Relaxed structures: RuI3

In a sheet of RuI3, one Ru atom in 8 was replaced by Co or Pt. All runs used one cell of 32 atoms, in which the atoms and the in-plane lattice relaxed.

A sheet of RuI3, spin-polarized, relaxed in PBEsol:
32
Lattice="13.5718 0 0 -6.7859 11.7535 0 0 0 16.0489" pbc="T T F"
I 2.171 0.157 6.519
I 8.957 0.157 6.519
I 5.564 1.802 6.519
I 12.35 1.802 6.519
I 2.444 3.918 6.519
I 9.23 3.918 6.519
I -1.222 6.034 6.519
I 5.564 6.034 6.519
I 2.171 7.678 6.519
I 8.957 7.678 6.519
I -0.949 9.795 6.519
I 5.837 9.795 6.519
Ru 0 0 8.024
Ru 6.786 0 8.024
Ru 3.393 1.959 8.024
Ru 10.179 1.959 8.024
Ru -3.393 5.877 8.024
Ru 3.393 5.877 8.024
Ru 0 7.836 8.024
Ru 6.786 7.836 8.024
I 4.615 0.157 9.53
I 11.401 0.157 9.53
I 1.222 1.802 9.53
I 8.008 1.802 9.53
I 4.342 3.918 9.53
I 11.128 3.918 9.53
I 1.222 6.034 9.53
I 8.008 6.034 9.53
I -2.171 7.678 9.53
I 4.615 7.678 9.53
I 0.949 9.795 9.53
I 7.735 9.795 9.53

A sheet of RuI3, spin-polarized, relaxed in r2SCAN (doubtful):
32
Lattice="13.9574 0 0 -6.9787 12.0874 0 0 0 16.0489" pbc="T T F"
I 2.201 0.217 6.499
I 9.179 0.217 6.499
I 5.69 1.797 6.499
I 12.669 1.797 6.499
I 2.577 4.029 6.499
I 9.556 4.029 6.499
I -1.289 6.261 6.499
I 5.69 6.261 6.499
I 2.201 7.841 6.499
I 9.179 7.841 6.499
I -0.912 10.073 6.499
I 6.067 10.073 6.499
Ru 0 0 8.024
Ru 6.979 0 8.024
Ru 3.489 2.015 8.024
Ru 10.468 2.015 8.024
Ru -3.489 6.044 8.024
Ru 3.489 6.044 8.024
Ru 0 8.058 8.024
Ru 6.979 8.058 8.024
I 4.778 0.217 9.55
I 11.757 0.217 9.55
I 1.289 1.797 9.55
I 8.267 1.797 9.55
I 4.401 4.029 9.55
I 11.38 4.029 9.55
I 1.289 6.261 9.55
I 8.267 6.261 9.55
I -2.201 7.841 9.55
I 4.778 7.841 9.55
I 0.912 10.073 9.55
I 7.891 10.073 9.55

Co substituting for Ru in a sheet of RuI3, 1 in 8, spin-polarized, relaxed in PBEsol:
32
Lattice="13.5234 0 0 -6.7617 11.7116 0 0 0 16.0489" pbc="T T F"
I 8.939 0.15 6.527
I 5.507 1.771 6.524
I 2.423 3.895 6.527
I 9.236 3.884 6.524
I -1.218 6.024 6.504
I 5.542 6.057 6.524
I 2.154 7.645 6.504
I 8.924 7.666 6.527
I -0.936 9.755 6.504
I 2.091 0.102 6.557
I 12.389 1.76 6.557
I 5.805 9.849 6.557
Co 0 0 8.024
Ru 3.324 1.919 8.024
Ru 10.199 1.919 8.024
Ru -3.375 5.859 8.024
Ru 3.375 5.859 8.024
Ru 0 7.808 8.024
Ru 6.762 7.873 8.024
Ru 0 11.705 8.024
I 11.432 0.102 9.492
I 4.585 0.15 9.522
I 1.134 1.76 9.492
I 8.016 1.771 9.525
I 4.287 3.884 9.525
I 11.101 3.895 9.522
I 1.218 6.024 9.545
I 7.982 6.057 9.525
I -2.154 7.645 9.545
I 4.6 7.666 9.522
I 0.936 9.755 9.545
I 7.719 9.849 9.492

Pt substituting for Ru in a sheet of RuI3, 1 in 8, relaxed in PBEsol:
32
Lattice="13.6241 0 0 -6.8121 11.7988 0 0 0 16.0489" pbc="T T F"
I 2.215 0.115 6.527
I 8.985 0.18 6.522
I 5.565 1.79 6.532
I 12.417 1.861 6.527
I 2.475 3.928 6.522
I 9.291 3.925 6.532
I -1.245 6.091 6.514
I 5.58 6.084 6.532
I 2.159 7.675 6.514
I 8.976 7.691 6.522
I -0.914 9.831 6.514
I 5.804 9.823 6.527
Pt 0 0 8.024
Ru 3.385 1.954 8.024
Ru 10.239 1.954 8.024
Ru -3.405 5.9 8.024
Ru 3.405 5.9 8.024
Ru 0 7.866 8.024
Ru 6.812 7.89 8.024
Ru 0 11.797 8.024
I 11.409 0.115 9.521
I 4.639 0.18 9.527
I 8.059 1.79 9.517
I 1.207 1.861 9.521
I 4.333 3.925 9.517
I 11.149 3.928 9.527
I 1.245 6.091 9.535
I 8.045 6.084 9.517
I -2.159 7.675 9.535
I 4.648 7.691 9.527
I 0.914 9.831 9.535
I 7.82 9.823 9.521

Pt substituting for Ru in a sheet of RuI3, 1 in 8, relaxed in r2SCAN:
32
Lattice="13.8368 0 0 -6.9184 11.983 0 0 0 16.0489" pbc="T T F"
I 2.232 0.12 6.512
I 9.12 0.193 6.499
I 5.647 1.81 6.51
I 12.617 1.873 6.512
I 2.526 3.988 6.499
I 9.445 3.985 6.51
I -1.27 6.193 6.496
I 5.663 6.187 6.51
I 2.19 7.787 6.496
I 9.109 7.802 6.499
I -0.92 9.986 6.496
I 5.906 9.99 6.512
Pt 0 0 8.024
Ru 3.441 1.987 8.024
Ru 10.396 1.987 8.024
Ru -3.457 5.993 8.024
Ru 3.457 5.993 8.024
Ru 0 7.989 8.024
Ru 6.918 8.01 8.024
Ru 0 11.98 8.024
I 11.605 0.12 9.536
I 8.19 1.81 9.539
I 1.22 1.873 9.536
I 4.391 3.985 9.539
I 8.174 6.187 9.539
I 7.931 9.99 9.536
I 4.716 0.193 9.55
I 11.311 3.988 9.55
I 1.27 6.193 9.553
I -2.19 7.787 9.553
I 4.728 7.802 9.55
I 0.92 9.986 9.553
